Relaxed structures: Hf3Zr3NiBi2

One point defect at a time was put into Hf3Zr3NiBi2: Zr vacancy; Hf vacancy. The perfect cell has 27 atoms. Its lattice was held, and the atoms relaxed.

Hf3Zr3NiBi2 (P31m), relaxed in r2SCAN:
{"group": "P31m", "cell": {"a": 7.808, "c": 3.705}, "sites": [["Bi", "2b", "1/3", "2/3", 0.9999], ["Hf", "3c", 0, 0.7674, 0], ["Ni", "1a", 0, 0, 0.5001], ["Zr", "3c", 0, 0.3943, 0.5]]}

Hf3Zr3NiBi2 (P31m), relaxed in PBEsol:
{"group": "P31m", "cell": {"a": 7.761, "c": 3.651}, "sites": [["Bi", "2b", "1/3", "2/3", 0], ["Hf", "3c", 0, 0.7656, 0], ["Ni", "1a", 0, 0, 0.5001], ["Zr", "3c", 0, 0.3937, 0.5]]}

A neutral Zr vacancy in Hf3Zr3NiBi2 (P31m), 27-atom cell, relaxed in r2SCAN:
26
Lattice="-3.904 6.762 3.7053 -3.904 -6.762 3.7053 7.808 0 3.7053" pbc="T T T"
Zr -1.557 -2.664 1.859
Ni 0.02 -0.035 1.88
Zr 3.085 0.017 1.859
Hf -1.826 -0.021 3.649
Hf 0.931 1.57 3.649
Bi -0.031 -4.51 3.702
Bi 3.921 -2.228 3.702
Hf 0.928 -1.607 3.727
Hf -3.003 5.201 3.7
Hf -3.013 -5.211 3.756
Bi -3.939 -2.33 3.789
Hf 6.019 0.003 3.756
Bi 3.987 2.246 3.789
Zr 2.354 -4.077 5.492
Zr -4.737 0.047 5.527
Ni -0.021 0.036 5.517
Zr 2.328 4.126 5.527
Zr -1.486 -2.656 5.588
Zr 3.044 -0.041 5.588
Zr -1.553 2.691 5.621
Bi -3.96 -2.3 7.336
Bi 3.972 2.279 7.336
Hf 0.886 -1.534 7.39
Hf -1.833 -0.003 7.41
Hf 0.919 1.586 7.41
Ni 0.005 -0.009 9.274

A neutral Zr vacancy in Hf3Zr3NiBi2 (P31m), 27-atom cell, relaxed in PBEsol:
26
Lattice="-3.8804 6.7211 3.6509 -3.8804 -6.7211 3.6509 7.7608 0 3.6509" pbc="T T T"
Zr -1.545 -2.648 1.829
Zr 3.066 0.014 1.829
Ni 0.023 -0.04 1.853
Bi -0.032 -4.482 3.648
Bi 3.898 -2.213 3.648
Hf -1.831 -0.025 3.593
Hf 0.937 1.574 3.593
Hf -2.978 5.158 3.63
Hf -2.985 -5.169 3.709
Bi -3.918 -2.32 3.739
Hf 0.928 -1.606 3.678
Hf 5.969 0.001 3.709
Bi 3.968 2.233 3.739
Zr 2.342 -4.057 5.41
Ni -0.02 0.035 5.436
Zr -4.713 0.05 5.444
Zr 2.313 4.107 5.444
Zr -1.474 -2.64 5.511
Zr 3.024 -0.044 5.511
Zr -1.542 2.67 5.54
Bi -3.942 -2.291 7.223
Bi 3.955 2.269 7.223
Hf 0.887 -1.537 7.293
Hf -1.838 -0.004 7.295
Hf 0.922 1.59 7.295
Ni -0.005 0.009 9.139

A neutral Hf vacancy in Hf3Zr3NiBi2 (P31m), 27-atom cell, relaxed in r2SCAN:
26
Lattice="-3.904 6.762 3.7053 -3.904 -6.762 3.7053 7.808 0 3.7053" pbc="T T T"
Zr -1.575 -2.675 1.876
Zr 3.104 0.027 1.876
Ni -0.044 0.076 1.859
Zr -1.522 2.635 1.882
Hf 0.907 -1.57 3.543
Hf -3.004 -5.183 3.67
Hf 5.991 0.011 3.67
Hf -1.813 -0.004 3.758
Hf 0.91 1.568 3.758
Hf -3.002 5.2 3.881
Zr 2.371 -4.107 5.537
Zr -1.506 -2.643 5.522
Zr 3.041 -0.017 5.522
Ni 0.049 -0.086 5.599
Zr -4.824 -0.026 5.562
Zr -1.537 2.662 5.553
Zr 2.434 4.165 5.562
Bi 0.024 -4.426 7.42
Bi -3.888 -2.246 7.401
Bi 3.821 -2.234 7.42
Hf -1.794 0.006 7.398
Hf 0.892 1.557 7.398
Bi -3.905 2.242 7.403
Bi 3.889 2.244 7.401
Bi 0.011 4.503 7.403
Ni 0.056 -0.096 9.219

A neutral Hf vacancy in Hf3Zr3NiBi2 (P31m), 27-atom cell, relaxed in PBEsol:
26
Lattice="-3.8804 6.7211 3.6509 -3.8804 -6.7211 3.6509 7.7608 0 3.6509" pbc="T T T"
Ni -0.041 0.071 1.84
Zr -1.568 -2.655 1.86
Zr 3.083 0.031 1.86
Zr -1.507 2.61 1.864
Hf 0.91 -1.576 3.505
Hf -2.98 -5.135 3.625
Hf 5.937 0.013 3.625
Hf -1.824 -0.008 3.703
Hf 0.919 1.575 3.703
Hf -2.977 5.157 3.82
Zr 2.37 -4.105 5.444
Zr -1.519 -2.631 5.423
Zr 3.037 0 5.423
Ni 0.05 -0.087 5.501
Zr -4.796 -0.02 5.484
Zr -1.522 2.635 5.47
Zr 2.416 4.143 5.484
Bi 0.039 -4.37 7.303
Bi -3.866 -2.228 7.294
Bi 3.765 -2.219 7.303
Hf -1.783 -0.003 7.285
Hf 0.894 1.543 7.285
Bi -3.877 2.222 7.295
Bi 3.862 2.234 7.294
Bi 0.014 4.469 7.295
Ni 0.055 -0.095 9.095
